Relaxed structures: Hf2TiBi

In Hf2TiBi, every Hf atom was replaced by Zr or Ta. Each began in the structure of Hf2TiBi, and the atoms and the lattice relaxed within its symmetry.

Hf2TiBi (Cmcm), relaxed in SOGGA11 (VASP):
{"group": "Cmcm", "cell": {"a": 4.312, "b": 20.043, "c": 4.308}, "sites": [["Bi", "4c", 0, 0.1729, 0.75], ["Hf", "4c", 0, 0.0559, 0.25], ["Hf", "4c", 0, 0.4422, 0.25], ["Ti", "4c", 0, 0.3153, 0.75]]}

Hf2TiBi (Cmcm), relaxed in r2SCAN (VASP):
{"group": "Cmcm", "cell": {"a": 4.255, "b": 19.639, "c": 4.278}, "sites": [["Bi", "4c", 0, 0.1753, 0.25], ["Hf", "4c", 0, 0.0566, 0.75], ["Hf", "4c", 0, 0.4416, 0.75], ["Ti", "4c", 0, 0.3209, 0.25]]}

Zr2TiBi (Cmcm), relaxed in SOGGA11 (VASP) (doubtful: it relaxed to a cell whose proportions differ from the given one's by over 8%):
{"group": "Cmcm", "cell": {"a": 4.214, "b": 20.609, "c": 4.264}, "sites": [["Bi", "4c", 0, 0.1719, 0.25], ["Ti", "4c", 0, 0.3098, 0.25], ["Zr", "4c", 0, 0.0593, 0.75], ["Zr", "4c", 0, 0.4429, 0.75]]}

Zr2TiBi (Cmcm), relaxed in r2SCAN (VASP) (doubtful: it relaxed to a cell whose proportions differ from the given one's by over 8%):
{"group": "Cmcm", "cell": {"a": 4.27, "b": 19.932, "c": 4.307}, "sites": [["Bi", "4c", 0, 0.1766, 0.25], ["Ti", "4c", 0, 0.32, 0.25], ["Zr", "4c", 0, 0.0602, 0.75], ["Zr", "4c", 0, 0.4395, 0.75]]}

Ta2TiBi (Cmcm), relaxed in SOGGA11 (VASP):
{"group": "Cmcm", "cell": {"a": 3.607, "b": 19.608, "c": 4.617}, "sites": [["Bi", "4c", 0, 0.1716, 0.25], ["Ta", "4c", 0, 0.0629, 0.75], ["Ta", "4c", 0, 0.4494, 0.75], ["Ti", "4c", 0, 0.3191, 0.25]]}

Ta2TiBi (Cmcm), relaxed in r2SCAN (VASP):
{"group": "Cmcm", "cell": {"a": 3.586, "b": 19.269, "c": 4.603}, "sites": [["Bi", "4c", 0, 0.1732, 0.25], ["Ta", "4c", 0, 0.0628, 0.75], ["Ta", "4c", 0, 0.4489, 0.75], ["Ti", "4c", 0, 0.3237, 0.25]]}

Ta2TiBi (Cmcm), held on the lattice of Hf2TiBi, relaxed in PBEsol (GPAW):
{"group": "Cmcm", "cell": {"a": 4.208, "b": 19.565, "c": 4.232}, "sites": [["Bi", "4c", 0, 0.1735, 0.25], ["Ta", "4c", 0, 0.0568, 0.75], ["Ta", "4c", 0, 0.4467, 0.75], ["Ti", "4c", 0, 0.3425, 0.25]]}

Ta2TiBi (Cmcm), held on the lattice of Hf2TiBi, relaxed in SOGGA11 (VASP):
{"group": "Cmcm", "cell": {"a": 4.311, "b": 20.049, "c": 4.307}, "sites": [["Bi", "4c", 0, 0.171, 0.75], ["Ta", "4c", 0, 0.0571, 0.25], ["Ta", "4c", 0, 0.4463, 0.25], ["Ti", "4c", 0, 0.3322, 0.75]]}

Ta2TiBi (Cmcm), held on the lattice of Hf2TiBi, relaxed in r2SCAN (VASP):
{"group": "Cmcm", "cell": {"a": 4.255, "b": 19.64, "c": 4.278}, "sites": [["Bi", "4c", 0, 0.1714, 0.25], ["Ta", "4c", 0, 0.0552, 0.75], ["Ta", "4c", 0, 0.449, 0.75], ["Ti", "4c", 0, 0.348, 0.25]]}
